Relaxed structures: TaRuGe

One point defect at a time was put into TaRuGe: Ge vacancy; Ru vacancy; Ta vacancy. The perfect cell has 36 atoms. Its lattice was held, and the atoms relaxed.

A neutral Ge vacancy in TaRuGe (P-6m2), 36-atom cell, relaxed in r2SCAN (VASP):
{"group": "P-6m2", "cell": {"a": 8.54, "c": 8.715}, "sites": [["Ge", "2g", 0, 0, 0.3221], ["Ge", "3j", 0.5007, 0.0014, 0], ["Ge", "6n", 0.5003, 0.0007, 0.3328], ["Ru", "1c", "1/3", "2/3", 0], ["Ru", "2h", "1/3", "2/3", 0.3339], ["Ru", "3j", 0.3195, 0.1598, 0], ["Ru", "6n", 0.3305, 0.1653, 0.3326], ["Ta", "1f", "2/3", "1/3", 0.5], ["Ta", "2i", "2/3", "1/3", 0.1645], ["Ta", "3k", 0.1655, 0.331, 0.5], ["Ta", "6n", 0.1671, 0.3343, 0.1665]]}

A neutral Ge vacancy in TaRuGe (P-6m2), 36-atom cell, relaxed in PBEsol (VASP):
{"group": "P-6m2", "cell": {"a": 8.503, "c": 8.664}, "sites": [["Ge", "2g", 0, 0, 0.3192], ["Ge", "3j", 0.501, 0.0021, 0], ["Ge", "6n", 0.5002, 0.0005, 0.333], ["Ru", "1c", "1/3", "2/3", 0], ["Ru", "2h", "1/3", "2/3", 0.3341], ["Ru", "3j", 0.319, 0.1595, 0], ["Ru", "6n", 0.3308, 0.1654, 0.3326], ["Ta", "1f", "2/3", "1/3", 0.5], ["Ta", "2i", "2/3", "1/3", 0.1652], ["Ta", "3k", 0.1651, 0.3302, 0.5], ["Ta", "6n", 0.1672, 0.3344, 0.1661]]}

A neutral Ru vacancy in TaRuGe (P-6m2), 36-atom cell, relaxed in r2SCAN (VASP):
{"group": "P-6m2", "cell": {"a": 8.54, "c": 8.715}, "sites": [["Ge", "1e", "2/3", "1/3", 0], ["Ge", "2i", "2/3", "1/3", 0.3289], ["Ge", "3j", 0.1542, 0.3084, 0], ["Ge", "6n", 0.1664, 0.3328, 0.331], ["Ru", "2g", 0, 0, 0.3394], ["Ru", "3j", 0.0063, 0.5031, 0], ["Ru", "6n", 0.5002, 0.0005, 0.3326], ["Ta", "1d", "1/3", "2/3", 0.5], ["Ta", "2h", "1/3", "2/3", 0.1619], ["Ta", "3k", 0.3337, 0.1668, 0.5], ["Ta", "6n", 0.3325, 0.1662, 0.1694]]}

A neutral Ru vacancy in TaRuGe (P-6m2), 36-atom cell, relaxed in PBEsol (VASP):
{"group": "P-6m2", "cell": {"a": 8.503, "c": 8.664}, "sites": [["Ge", "1e", "2/3", "1/3", 0], ["Ge", "2i", "2/3", "1/3", 0.3297], ["Ge", "3j", 0.153, 0.306, 0], ["Ge", "6n", 0.1665, 0.333, 0.3312], ["Ru", "2g", 0, 0, 0.3384], ["Ru", "3j", 0.0065, 0.5032, 0], ["Ru", "6n", 0.5002, 0.0003, 0.3327], ["Ta", "1d", "1/3", "2/3", 0.5], ["Ta", "2h", "1/3", "2/3", 0.162], ["Ta", "3k", 0.3335, 0.1667, 0.5], ["Ta", "6n", 0.3336, 0.1668, 0.1695]]}

A neutral Ta vacancy in TaRuGe (P-6m2), 36-atom cell, relaxed in r2SCAN (VASP):
{"group": "P-6m2", "cell": {"a": 8.54, "c": 8.715}, "sites": [["Ge", "1d", "1/3", "2/3", 0.5], ["Ge", "2h", "1/3", "2/3", 0.1705], ["Ge", "3k", 0.3312, 0.1656, 0.5], ["Ge", "6n", 0.3273, 0.1636, 0.1575], ["Ru", "1f", "2/3", "1/3", 0.5], ["Ru", "2i", "2/3", "1/3", 0.1664], ["Ru", "3k", 0.1649, 0.3298, 0.5], ["Ru", "6n", 0.1684, 0.3369, 0.1677], ["Ta", "2g", 0, 0, 0.3181], ["Ta", "3j", 0.5019, 0.0038, 0], ["Ta", "6n", 0.5021, 0.0041, 0.3326]]}

A neutral Ta vacancy in TaRuGe (P-6m2), 36-atom cell, relaxed in PBEsol (VASP):
{"group": "P-6m2", "cell": {"a": 8.503, "c": 8.664}, "sites": [["Ge", "1d", "1/3", "2/3", 0.5], ["Ge", "2h", "1/3", "2/3", 0.1699], ["Ge", "3k", 0.3311, 0.1656, 0.5], ["Ge", "6n", 0.3277, 0.1638, 0.1584], ["Ru", "1f", "2/3", "1/3", 0.5], ["Ru", "2i", "2/3", "1/3", 0.1665], ["Ru", "3k", 0.1653, 0.3306, 0.5], ["Ru", "6n", 0.1684, 0.3367, 0.1674], ["Ta", "2g", 0, 0, 0.3184], ["Ta", "3j", 0.502, 0.0039, 0], ["Ta", "6n", 0.5018, 0.0036, 0.3326]]}
